Relaxed structures: In5P3Sb2

In In5P3Sb2, one P atom in 9 (site 1 of 2) was replaced by S, As or Te. All runs used one cell of 30 atoms, in which the atoms and the lattice relaxed.

In5P3Sb2 (Cm), relaxed in r2SCAN:
{"group": "Cm", "cell": {"a": 7.524, "b": 21.886, "c": 4.348, "beta": 125.29}, "sites": [["In", "2a", 0.018, 0, 0.0179], ["In", "4b", 0.017, 0.4085, 0.017], ["In", "4b", 0.4708, 0.3102, 0.9709], ["P", "2a", 0.2527, 0, 0.7528], ["P", "4b", 0.2496, 0.4089, 0.7496], ["Sb", "4b", 0.2522, 0.1967, 0.7522]]}

In5P3Sb2 (Cm), relaxed in PBEsol:
{"group": "Cm", "cell": {"a": 7.484, "b": 21.77, "c": 4.321, "beta": 125.25}, "sites": [["In", "2a", 0.0185, 0, 0.0184], ["In", "4b", 0.0171, 0.4086, 0.017], ["In", "4b", 0.4704, 0.3105, 0.9705], ["P", "2a", 0.2525, 0, 0.7524], ["P", "4b", 0.2492, 0.4092, 0.7492], ["Sb", "4b", 0.2528, 0.1969, 0.7529]]}

In5P3Sb2 (Cm), relaxed in r2SCAN+D3(BJ):
{"group": "Cm", "cell": {"a": 7.479, "b": 21.769, "c": 4.33, "beta": 125.36}, "sites": [["In", "2a", 0.0184, 0, 0.0183], ["In", "4b", 0.0171, 0.4085, 0.0171], ["In", "4b", 0.471, 0.3102, 0.9711], ["P", "2a", 0.2524, 0, 0.7524], ["P", "4b", 0.2493, 0.4091, 0.7492], ["Sb", "4b", 0.2522, 0.1968, 0.7522]]}

S substituting for P (site 1 of 2) in In5P3Sb2 (Cm), 1 in 9, relaxed in r2SCAN:
30
Lattice="-4.417 -0.0023 -6.1534 -8.7683 0.0025 6.1065 2.2083 10.95 3.0809" pbc="T T T"
P -4.424 1.989 -4.627
In -6.612 1.997 -3.213
In -2.295 2.013 -3.157
In -2.223 6.806 -2.906
P -6.593 0.006 -1.567
Sb -6.578 4.287 -1.554
Sb -2.185 4.325 -1.549
P -2.207 8.959 -1.531
In -4.401 8.943 -0.119
In -8.799 4.209 0.111
In -4.384 4.168 0.159
In -0.015 4.166 0.192
S -8.789 1.984 1.494
P -4.365 1.991 1.499
Sb -4.379 6.643 1.527
Sb 0.002 6.646 1.539
Sb -8.771 6.651 1.528
P 0.015 10.944 1.515
In -6.505 2.014 2.949
In -6.591 10.874 2.89
In -2.183 10.932 2.949
In -6.572 6.807 3.234
In -2.192 6.785 3.251
P -6.58 0.004 4.562
Sb -6.595 4.312 4.583
P -6.57 8.967 4.611
P -2.171 8.951 4.61
In -8.788 8.943 5.991
In -4.365 8.941 6.012
In -6.569 10.946 9.074

S substituting for P (site 1 of 2) in In5P3Sb2 (Cm), 1 in 9, relaxed in PBEsol:
30
Lattice="-4.3931 -0.0028 -6.1241 -8.7004 0.0024 6.0629 2.1969 10.9044 3.0669" pbc="T T T"
P -4.396 1.973 -4.606
In -6.573 1.985 -3.201
In -2.282 2.006 -3.137
In -2.214 6.786 -2.89
P -6.547 0.005 -1.565
Sb -6.526 4.271 -1.563
Sb -2.168 4.314 -1.549
P -2.194 8.926 -1.522
In -4.375 8.907 -0.12
In -8.733 4.179 0.1
In -4.353 4.141 0.155
In -0.02 4.142 0.199
S -8.722 1.971 1.483
P -4.333 1.976 1.486
Sb -8.707 6.616 1.505
Sb -4.34 6.609 1.503
Sb 0.005 6.616 1.525
P 0.018 10.897 1.507
In -6.459 2.008 2.933
In -6.542 10.832 2.87
In -2.167 10.886 2.927
In -6.518 6.787 3.206
In -2.177 6.763 3.235
P -6.531 0.003 4.53
Sb -6.544 4.303 4.549
P -6.519 8.931 4.582
P -2.149 8.92 4.583
In -8.724 8.905 5.95
In -4.327 8.903 5.976
In -6.517 10.899 9.016

As substituting for P (site 1 of 2) in In5P3Sb2 (Cm), 1 in 9, relaxed in r2SCAN:
30
Lattice="-4.3575 -0.0003 -6.1599 -8.7124 0.0004 6.158 2.1787 10.9679 3.0806" pbc="T T T"
P -4.371 1.996 -4.621
In -6.536 2.003 -3.185
In -2.231 2.007 -3.15
In -2.183 6.8 -2.903
Sb -6.521 4.32 -1.565
Sb -2.189 4.323 -1.54
P -2.177 8.965 -1.544
In -4.351 8.955 -0.113
In -8.705 4.226 0.154
In -4.362 4.171 0.193
In -0.002 4.163 0.182
As -8.712 2.001 1.545
P -4.343 1.996 1.539
Sb -8.714 6.679 1.529
Sb -4.359 6.656 1.532
Sb 0.002 6.655 1.518
P -4.347 10.957 1.512
P -0.009 10.957 1.534
In -6.529 10.921 2.938
In -6.481 2.007 3.008
In -2.181 10.956 2.977
In -6.538 6.8 3.259
In -2.171 6.806 3.252
Sb -6.538 4.326 4.608
P -6.536 8.958 4.619
P -2.178 8.963 4.625
In -8.713 8.965 6.048
In -4.361 8.967 6.045
P -4.356 10.956 7.683
In -6.535 10.966 9.128

As substituting for P (site 1 of 2) in In5P3Sb2 (Cm), 1 in 9, relaxed in PBEsol:
30
Lattice="-4.3337 -0.0004 -6.1274 -8.664 0.0005 6.125 2.1668 10.9099 3.0644" pbc="T T T"
P -4.348 1.981 -4.594
In -6.501 1.991 -3.169
In -2.221 1.995 -3.131
In -2.171 6.77 -2.887
Sb -6.485 4.3 -1.561
Sb -2.176 4.304 -1.534
P -2.164 8.922 -1.533
In -4.326 8.908 -0.113
In -4.339 4.144 0.192
In -0.002 4.135 0.183
In -8.657 4.201 0.154
As -8.664 1.985 1.54
P -4.319 1.981 1.531
Sb -8.665 6.643 1.518
Sb -4.335 6.619 1.521
Sb 0.003 6.617 1.506
P -4.322 10.899 1.504
P -0.009 10.898 1.528
In -6.492 10.861 2.917
In -6.442 1.996 2.993
In -2.17 10.897 2.959
In -6.502 6.77 3.243
In -2.159 6.775 3.235
Sb -6.503 4.306 4.581
P -6.5 8.916 4.597
P -2.166 8.919 4.603
In -8.665 8.919 6.015
In -4.337 8.921 6.012
P -4.332 10.897 7.644
In -6.498 10.908 9.077

Te substituting for P (site 1 of 2) in In5P3Sb2 (Cm), 1 in 9, relaxed in r2SCAN:
30
Lattice="-4.447 -0.0043 -6.2191 -8.7862 0.0052 6.1424 2.2228 11.0658 3.1178" pbc="T T T"
P -4.485 2.001 -4.68
In -6.658 2.004 -3.239
In -2.493 2.031 -3.036
In -2.264 6.862 -2.934
Sb -6.547 4.355 -1.633
P -2.212 9.035 -1.57
Sb -2.218 4.389 -1.524
In -4.406 9.018 -0.153
In -8.796 4.485 -0.019
In -4.423 4.232 0.196
In -0.033 4.206 0.22
Te -8.806 2.038 1.512
P -4.344 2.008 1.492
Sb -4.38 6.726 1.533
Sb 0.023 6.726 1.522
Sb -8.811 6.81 1.533
P -4.368 11.03 1.481
P -0.01 11.018 1.561
In -6.586 10.83 2.81
In -2.206 11.013 3.002
In -6.342 2.036 3.105
In -6.591 6.862 3.223
In -2.172 6.868 3.246
Sb -6.626 4.391 4.619
P -6.589 9.013 4.623
P -2.165 9.023 4.645
In -8.817 9.045 6.017
In -4.38 9.055 6.024
P -4.368 11.028 7.707
In -6.589 11.054 9.158

Te substituting for P (site 1 of 2) in In5P3Sb2 (Cm), 1 in 9, relaxed in PBEsol:
30
Lattice="-4.3992 -0.0034 -6.1759 -8.7233 0.0034 6.1224 2.1996 11.0271 3.094" pbc="T T T"
P -4.44 1.987 -4.645
In -6.595 1.994 -3.206
In -2.459 2.024 -3.01
In -2.239 6.843 -2.913
Sb -6.486 4.342 -1.625
P -2.192 9.006 -1.558
Sb -2.199 4.38 -1.518
In -4.366 8.987 -0.14
In -8.721 4.463 -0.008
In -4.384 4.209 0.206
In -0.032 4.181 0.226
Te -8.738 2.031 1.515
P -4.312 1.994 1.487
Sb -4.348 6.697 1.522
Sb 0.016 6.698 1.502
Sb -8.743 6.784 1.531
P -4.333 10.992 1.478
P -0.011 10.978 1.551
In -6.534 10.797 2.807
In -2.189 10.972 2.987
In -6.294 2.031 3.101
In -6.538 6.847 3.219
In -2.157 6.849 3.234
Sb -6.591 4.381 4.593
P -6.543 8.987 4.609
P -2.155 8.994 4.622
In -8.75 9.013 6
In -4.35 9.024 6.001
P -4.35 10.99 7.667
In -6.546 11.012 9.117

Te substituting for P (site 1 of 2) in In5P3Sb2 (Cm), 1 in 9, relaxed in r2SCAN+D3(BJ):
30
Lattice="-4.4262 -0.0043 -6.1865 -8.7402 0.0053 6.1068 2.2123 11.0101 3.1015" pbc="T T T"
P -4.464 1.986 -4.657
In -6.626 1.992 -3.225
In -2.482 2.021 -3.021
In -2.254 6.829 -2.917
Sb -6.513 4.331 -1.628
P -2.201 8.993 -1.562
Sb -2.205 4.368 -1.518
In -4.384 8.973 -0.154
In -8.752 4.461 -0.018
In -4.401 4.211 0.196
In -0.034 4.183 0.223
Te -8.761 2.025 1.502
P -4.321 1.994 1.481
Sb -4.357 6.692 1.522
Sb 0.024 6.693 1.511
Sb -8.765 6.777 1.523
P -4.345 10.975 1.473
P -0.008 10.962 1.554
In -6.553 10.775 2.79
In -2.194 10.956 2.982
In -6.31 2.027 3.085
In -6.557 6.829 3.208
In -2.16 6.835 3.231
Sb -6.593 4.369 4.592
P -6.555 8.971 4.599
P -2.152 8.98 4.622
In -8.772 9.001 5.98
In -4.356 9.011 5.989
P -4.346 10.974 7.666
In -6.554 10.999 9.102
